Computed properties of ZrV3Co4Ge4 (Pm)

This crystal was modelled from VCoGe (Pnma) by replacing 25% of the V by W in an ordered pattern, then replacing W by Zr.

Our DFT code relaxed the cell in r2SCAN, with our DFT code's soft PAW datasets, plane waves to 500 eV, Gaussian smearing of 0.1 eV. A copy was also relaxed with the hybrid HSE06 (our DFT code), PBEsol (our DFT code) and the machine-learned potential MACE-MPA-0.

Computing times, on virtual CPUs of a shared AMD EPYC server
Method | k-points | One run
r2SCAN (our DFT code) | 6×9×5 | 1.9 min on 2 CPUs
PBEsol (our DFT code) | 6×9×5 | 2.6 min on 1 CPU
r2SCAN (our DFT code, second run) | 6×9×5 | 3.1 min on 1 CPU
HSE06 (our DFT code) | 6×9×5 | 2.6 min on 8 CPUs
MACE-MPA-0 | n/a | under 1 s on 1 CPU
One run is the wall time to compute the 12-atom cell from scratch, at fixed geometry with those k-points, plus any analysis of its bands, orbitals and charges, which differs between methods.

The properties listed below are for a state with no moment on Co. HSE06 tends to make a metal's bands too wide and its moments too large, so a GGA is often nearer to measurement. The density of states is a broadened average over interpolated bands, and can be 20% or more from the value at the Fermi level itself.

The crystal is monoclinic (Pm). Its primitive cell in POSCAR format:
ZrV3Co4Ge4
1.0
6.1622 0 0.0376
0 3.7051 0
0.0439 0 6.9773
Zr V Co Ge
1 3 4 4
Direct
0.524 0.25 0.6898
0.475 0.75 0.3049
0.984 0.75 0.1908
0.0258 0.25 0.817
0.636 0.25 0.0643
0.3617 0.75 0.9409
0.8564 0.75 0.5574
0.134 0.25 0.4376
0.7663 0.25 0.3686
0.2223 0.75 0.6152
0.7558 0.75 0.8936
0.2587 0.25 0.1199

At 0 K, MACE-MPA-0 finds no imaginary vibration in a supercell of 48 atoms.

Property | r2SCAN | HSE06 | PBEsol | MACE-MPA-0
Formation energy (eV/atom) | −0.333 | −0.231 | −0.462 | −0.402
Volume per atom (Å³) | 13.27 | 13.07 | 13.09 | 13.66
Bulk modulus (GPa) | n/a | n/a | n/a | 177
Density of states within 0.4 eV of E_F (states/eV per atom) | 0.77 | 0.37 | 0.87 | n/a

It has no band gap in r2SCAN, and the states at the Fermi level are mainly V d and Co d. It has none in HSE06 either. N12 in the program VASP disagrees on the formation energy, giving −0.593 eV/atom.